Relaxed structures: BaRuPtO6

In BaRuPtO6, every Ru atom was replaced by Fe or Os. Each began in the structure of BaRuPtO6, and the atoms and the lattice relaxed within its symmetry.

BaFePtO6 (P-31c), spin-polarized, relaxed in PBEsol (VASP):
{"group": "P-31c", "cell": {"a": 5.103, "c": 11.223}, "sites": [["Ba", "2b", 0, 0, 0], ["Fe", "2d", "1/3", "2/3", 0.75], ["O", "12i", 0.0172, 0.3915, 0.6567], ["Pt", "2c", "1/3", "2/3", 0.25]]}

BaOsPtO6 (P-31c), spin-polarized, relaxed in PBEsol (VASP):
{"group": "P-31c", "cell": {"a": 5.307, "c": 11.123}, "sites": [["Ba", "2b", 0, 0, 0], ["O", "12i", 0.0081, 0.3848, 0.6542], ["Os", "2d", "1/3", "2/3", 0.75], ["Pt", "2c", "1/3", "2/3", 0.25]]}

BaFePtO6 (P-31c), held on the lattice of BaRuPtO6, spin-polarized, relaxed in r2SCAN (VASP):
{"group": "P-31c", "cell": {"a": 5.278, "c": 11.28}, "sites": [["Ba", "2b", 0, 0, 0], ["Fe", "2d", "1/3", "2/3", 0.75], ["O", "12i", 0.0169, 0.3942, 0.6585], ["Pt", "2c", "1/3", "2/3", 0.25]]}

BaFePtO6 (P-31c), held on the lattice of BaRuPtO6, spin-polarized, relaxed in PBEsol (VASP):
{"group": "P-31c", "cell": {"a": 5.27, "c": 11.105}, "sites": [["Ba", "2b", 0, 0, 0], ["Fe", "2d", "1/3", "2/3", 0.75], ["O", "12i", 0.0165, 0.3947, 0.6578], ["Pt", "2c", "1/3", "2/3", 0.25]]}
